Computed properties of Hf4Al2SiGe3 (Cm)

Hf4Al2SiGe3 was built from Hf2AlSi2 (Immm) by replacing 75% of the Si by Ge in an ordered pattern.

Method
Our DFT code relaxed the cell in r2SCAN, with our DFT code's soft PAW datasets, plane waves to 500 eV, Gaussian smearing of 0.1 eV. A copy was also relaxed with the machine-learned potential PET-OMAD-S and SOGGA (VASP).

Computing times, on virtual CPUs of a shared AMD EPYC server
Method | k-points | One run
r2SCAN (our DFT code) | 7×7×5 | 2.8 min on 1 CPU
SOGGA (VASP) | 7×7×5 | not given
r2SCAN+SOC (our DFT code) | 7×7×5 | 2.4 min on 6 CPUs
PET-OMAD-S | n/a | under 1 s on 1 CPU
One run is the wall time to compute the 10-atom cell from scratch, at fixed geometry with those k-points, plus any analysis of its bands, orbitals and charges, which differs between methods.

SOGGA is a GGA for solids, which keeps the gradient expansion to second order. The density of states is a broadened average over interpolated bands, and can be 20% or more from the value at the Fermi level itself.

Structure
data_Hf4Al2SiGe3
_symmetry_space_group_name_H-M 'Cm'
_symmetry_Int_Tables_number 8
_cell_length_a 6.973
_cell_length_b 7.785
_cell_length_c 6.967
_cell_angle_alpha 90
_cell_angle_beta 113.24
_cell_angle_gamma 90
loop_
_atom_site_label
_atom_site_fract_x
_atom_site_fract_y
_atom_site_fract_z
Al1 0.2504 0 0.2449
Al2 0.7554 0 0.7492
Ge1 0.8581 0 0.1428
Ge2 0.3565 0 0.6436
Ge3 0.6404 0 0.3579
Si1 0.1441 0 0.8564
Hf1 0.4982 0.212 0.9978
Hf2 0.4994 0.2899 0.5048

Properties
Property | r2SCAN | PET-OMAD-S | SOGGA
Formation energy (eV/atom) | −0.570 | −0.597 | −0.646
Volume per atom (Å³) | 17.37 | 17.16 | 16.99
Bulk modulus (GPa) | n/a | 123 | n/a
Density of states within 0.4 eV of E_F (states/eV per atom) | 0.37 | n/a | 0.38

It has no band gap in r2SCAN, and the states at the Fermi level are mainly Hf d.

Stability
At 0 K, r2SCAN finds no imaginary vibration at the zone centre. Its r2SCAN energy of mixing from Hf2AlSi2 and Hf2AlGe2 in the Immm structure is +4 meV/atom.